Crystal record: Pd3Zn3As2 (Pmm2)

This crystal was modelled from Pt3Zn3Sb2 (Pmm2; itself made from Ag3Sn by substitution) by replacing Sb by As, then replacing Pt by Pd.

How was it computed?
PBEsol: plane-wave DFT (VASP), gave the structure
MACE-MPA-0: machine-learned potential, relaxed for itself

Computing times, on virtual CPUs of a shared server
Method | k-points | One run
PBEsol (VASP) | 8×7×8 | 2.3 min on 2 CPUs
MACE-MPA-0 | n/a | under 1 s on 1 CPU
One run is the wall time to compute the 8-atom cell from scratch, at fixed geometry with those k-points, plus any analysis of its bands, orbitals and charges, which differs between methods.

A machine-learned potential finds that this structure, once disturbed, distorts and gains at least 34 meV per atom. The density of states is a broadened average over interpolated bands, and can be 20% or more from the value at the Fermi level itself.

What does the calculation predict?
Formation energy (eV/atom): PBEsol gives −0.243, MACE-MPA-0 gives −0.242
Volume per atom (Å³): PBEsol gives 14.98, MACE-MPA-0 gives 15.75
Density of states at E_F (states/eV per atom): PBEsol gives 0.41

It has no band gap in PBEsol.

What is known of its stability?
At 0 K, MACE-MPA-0 finds it unstable, with imaginary vibration at the zone centre (down to 28i cm⁻¹).

Where are the atoms?
The crystal is orthorhombic (Pmm2). Its primitive cell in JSON:
{"lattice_angstrom": [[4.5562, 0.0, 0.0], [0.0, 5.7659, 0.0], [0.0, 0.0, 4.5628]], "species": ["Zn", "Zn", "Zn", "As", "As", "Pd", "Pd", "Pd"], "fractional": [[0.0, 0.5, 0.341], [0.5, 0.2363, 0.1397], [0.5, 0.7637, 0.1397], [0.0, 0.0, 0.3626], [0.5, 0.5, 0.66], [0.5, 0.0, 0.6361], [0.0, 0.2554, 0.8605], [0.0, 0.7446, 0.8605]]}